Na2BiSbSe4 (Imma)

Na2BiSbSe4 was modelled from NaBiSe2 (R-3m) by rearranging the Na and Bi atoms into a pattern of space group Fd-3m, then replacing 50% of the Bi by Sb in an ordered pattern.

GPAW relaxed the cell in PBE, with GPAW's PBE PAW data sets, plane waves to 550 eV, Gaussian smearing of 0.02 eV. That geometry also served for the hybrid PBE0 (VASP) and TPSS (VASP). A copy was also relaxed with the machine-learned potential MACE-MPA-0.

Computing times, on virtual CPUs of a shared server
Method | k-points | One run
PBE (GPAW) | 4×4×4 | 3.2 min on 6 CPUs
TPSS (VASP) | 4×4×4 | not given
PBE0 (VASP) | 2×2×2 | not given
MACE-MPA-0 | n/a | under 1 s on 1 CPU
One run is the wall time to compute the 16-atom cell from scratch, at fixed geometry with those k-points, plus any analysis of its bands, orbitals and charges, which differs between methods.

Spin-orbit coupling is left out of the properties listed below, though the crystal holds Bi.

Property | Method and value
Band gap (eV) | PBE gives 1.00, PBE0 gives 2.19, TPSS gives 1.08
Formation energy (eV/atom) | PBE gives −0.683, MACE-MPA-0 gives −0.695
Volume per atom (Å³) | PBE gives 26.87, MACE-MPA-0 gives 26.99
Bulk modulus (GPa) | MACE-MPA-0 gives 35

In PBE the gap is indirect; the valence edge is mainly Se p; the conduction edge is mainly Sb p and Se s.

At 0 K, MACE-MPA-0 finds a vibration that is very soft or unstable.

{"space_group": "Imma (No. 74)", "abc_angstrom": [8.432, 8.511, 11.981], "angles": [90, 90, 90], "sites": [["Na", "4d", 0.25, 0.25, 0.75], ["Na", "4b", 0, 0, 0.5], ["Bi", "4a", 0, 0, 0], ["Se", "8h", 0, 0.0122, 0.2478], ["Se", "8i", 0.2455, 0.25, 0.0062], ["Sb", "4c", 0.25, 0.25, 0.25]]}

Na has 6 Se at 3.02 to 3.07 Å; Bi has 6 Se at 2.97 Å; Sb has 6 Se at 2.92 Å.